NaFe2F7 (Cmmm)

The starting structure is that of KTi2F7 (Cmmm), with Ti replaced by Fe, and K replaced by Na.

Method
VASP relaxed the atoms and the lattice in PBE+U, with PBE PAW potentials (F, Na_pv, Fe_pv), a 520 eV cutoff, Gaussian smearing of 0.05 eV, U = 5.3 eV on Fe d and 4×4×3 k-points along the computed cell's own vectors. r2SCAN was run once at that geometry, with no U, from the same starting spins. The spins are collinear and spin–orbit coupling is left out, so no moment has an orbital part. An atom's moment is the part within a sphere round it, so the atoms' moments needn't add up to the cell's. In a test, such moments on V to Ni lay typically 0.2 to 0.4 μB from measured ordered moments. In a test, a search of spin orders like the one below ended with antiparallel spins for three in four known antiferromagnets, and with parallel ones for seven in eight ferromagnets.

Computing times, on virtual CPUs of a shared Intel Xeon server
Method | k-points | Work | Runs | Total CPU time
PBE+U (VASP) | 4×4×3 | 1 cell of 20 atoms, relaxed | 8 | 2.5 h
r2SCAN (VASP) | 4×4×3 | 1 cell of 20 atoms, fixed geometry | 1 | 68 min
A total includes any relaxation, mostly from another method's geometry, and further runs for band edges, spin states, other properties or references, whose cells and meshes can differ.

A machine-learned potential finds that the relaxed structure, once disturbed, distorts and gains about 12 meV per atom or more. The PBE+U formation energy is against the pure elements, each relaxed by the same method but with no U on Fe. It includes the fitted corrections of Wang et al. (2021) that the Materials Project uses: −0.462 eV for each F and −2.256 eV for each Fe. In a test on known compounds, such values lay typically 0.05 eV per atom from measured enthalpies, and over 0.18 in one case of ten. It doesn't show whether the crystal is stable against other compounds.

Results
Property | Method and value
Net spin moment of the 20-atom cell | PBE+U gives 0.00 μB, r2SCAN gives 0.00 μB
Formation energy | PBE+U gives −2.679 eV/atom
Volume | PBE+U gives 12.72 Å³ per atom

In PBE+U the state given has antiparallel spins that cancel, and a gap at the computed k-points. Its spins started with sizes of 5 μB on Fe. The cell was doubled to hold this order. The crystal was first relaxed from a start with parallel spins, and two other patterns of signs were then tried at that geometry. The lower lay 87 meV per atom of Fe below the first state, so it was relaxed in its turn and is the one given. The first had parallel spins, with a net moment of 20.00 μB for this cell. An order that wasn't tried may lie lower. The relaxation kept the symmetry of the atoms and their starting spins. Any distortions of under 0.02 Å were then averaged out.

Structure
The crystal is orthorhombic (Cmmm). Its 20-atom cell in extended XYZ format, in Å:
20
Lattice="3.2023 -5.124 0 3.2023 5.124 0 0 0 7.7504" pbc="T T T"
F 5.2 -1.457 1.938
F 3.202 -2.063 0
F 5.2 1.457 1.938
F 3.202 0 1.938
F 1.205 -1.457 1.938
F 3.202 2.063 0
F 1.205 1.457 1.938
F 5.2 -1.457 5.813
F 3.202 -2.063 3.875
F 5.2 1.457 5.813
F 3.202 0 5.813
F 1.205 -1.457 5.813
F 3.202 2.063 3.875
F 1.205 1.457 5.813
Na 0 0 0
Na 0 0 3.875
Fe 3.202 -1.98 1.938
Fe 3.202 1.98 1.938
Fe 3.202 -1.98 5.813
Fe 3.202 1.98 5.813

Spin moments in μB, in the same order of atoms:
PBE+U: 0.00 0.00 0.00 0.00 0.00 0.00 0.00 0.00 0.00 0.00 0.00 0.00 0.00 0.00 0.00 0.00 4.41 −4.41 −4.41 4.41
r2SCAN: 0.00 0.00 0.00 0.00 0.00 0.00 0.00 0.00 0.00 0.00 0.00 0.00 0.00 0.00 0.00 0.00 4.24 −4.24 −4.24 4.24